Relaxed structures: InP

In InP, a fraction x of the P atoms was replaced by N. Every composition used one cell of 8 atoms with 4 of these sites, and the atoms and the lattice relaxed.

InP (F-43m), relaxed in mBEEF (VASP):
{"group": "F-43m", "cell": {"a": 5.906}, "sites": [["In", "4a", 0, 0, 0], ["P", "4d", 0.25, 0.25, 0.75]]}

InP (F-43m), relaxed in r2SCAN50 (VASP):
{"group": "F-43m", "cell": {"a": 5.84}, "sites": [["In", "4a", 0, 0, 0], ["P", "4d", 0.25, 0.25, 0.75]]}

In4P3N (P-43m), relaxed in r2SCAN (VASP):
{"group": "P-43m", "cell": {"a": 5.676}, "sites": [["In", "4e", 0.2711, 0.2711, 0.7289], ["N", "1b", 0.5, 0.5, 0.5], ["P", "3d", 0, 0, 0.5]]}

In2PN (P-4m2), relaxed in r2SCAN (VASP):
{"group": "P-4m2", "cell": {"a": 3.863, "c": 5.427}, "sites": [["In", "2g", 0, 0.5, 0.209], ["N", "1b", 0.5, 0.5, 0], ["P", "1d", 0, 0, 0.5]]}

In2PN (P-4m2), relaxed in mBEEF (VASP):
{"group": "P-4m2", "cell": {"a": 3.851, "c": 5.473}, "sites": [["In", "2g", 0, 0.5, 0.2105], ["N", "1b", 0.5, 0.5, 0], ["P", "1d", 0, 0, 0.5]]}

InN (F-43m), relaxed in mBEEF (VASP):
{"group": "F-43m", "cell": {"a": 5.008}, "sites": [["In", "4a", 0, 0, 0], ["N", "4d", 0.25, 0.25, 0.75]]}

InN (F-43m), relaxed in r2SCAN50 (VASP):
{"group": "F-43m", "cell": {"a": 4.931}, "sites": [["In", "4a", 0, 0, 0], ["N", "4d", 0.25, 0.25, 0.75]]}
